Crystal record: In4N2PSb (Cm)

The starting structure is that of InP (F-43m), with 1/2 of the P replaced by N and 1/4 of the P replaced by Sb in one ordered arrangement.

r2SCAN: meta-GGA DFT (our DFT code), gave the structure
PBEsol: plane-wave DFT (our DFT code), relaxed for itself
PET-OMat-S: machine-learned potential, relaxed for itself

Computing times, on virtual CPUs of a shared Intel Xeon (Granite Rapids) server
Method | k-points | One run
r2SCAN (our DFT code) | 11×11×6 | 3 min on 6 CPUs
r2SCAN (VASP) | 11×11×6 | not given
PBEsol (our DFT code) | 11×11×6 | 3.3 min on 6 CPUs
r2SCAN+SOC (our DFT code) | 11×11×6 | 11 min on 6 CPUs
PET-OMat-S | n/a | under 1 s on 1 CPU
One run is the wall time to compute the 8-atom cell from scratch, at fixed geometry with those k-points, plus any analysis of its bands, orbitals and charges, which differs between methods.

The density of states is a broadened average over interpolated bands, and can be 20% or more from the value at the Fermi level itself. The formation energy's elemental references include orthorhombic P.

The crystal is monoclinic (Cm). Its primitive cell in extended XYZ format, in Å:
8
Lattice="1.9085 6.783 -0.0183 -1.9085 6.783 -0.0183 0 -1.0173 6.8652" pbc="T T T"
N 0 0.092 4.673
N 0 7.478 1.338
P 0 3.838 3.004
In 0 0.418 0.096
In 0 6.424 3.448
In 0 2.226 4.875
In 0 9.608 1.754
Sb 0 10.19 6.438

At 0 K, PET-OMat-S finds no imaginary vibration in a supercell of 64 atoms. In r2SCAN it is unstable against its elements.

Property | r2SCAN | PBEsol | PET-OMat-S
Formation energy (eV/atom) | 0.114 | 0.207 | 0.194
Volume per atom (Å³) | 22.21 | 21.84 | 22.85
Bulk modulus (GPa) | n/a | n/a | 61
Density of states at E_F (states/eV per atom) | 0.16 | 0.21 | n/a

It has no band gap in r2SCAN.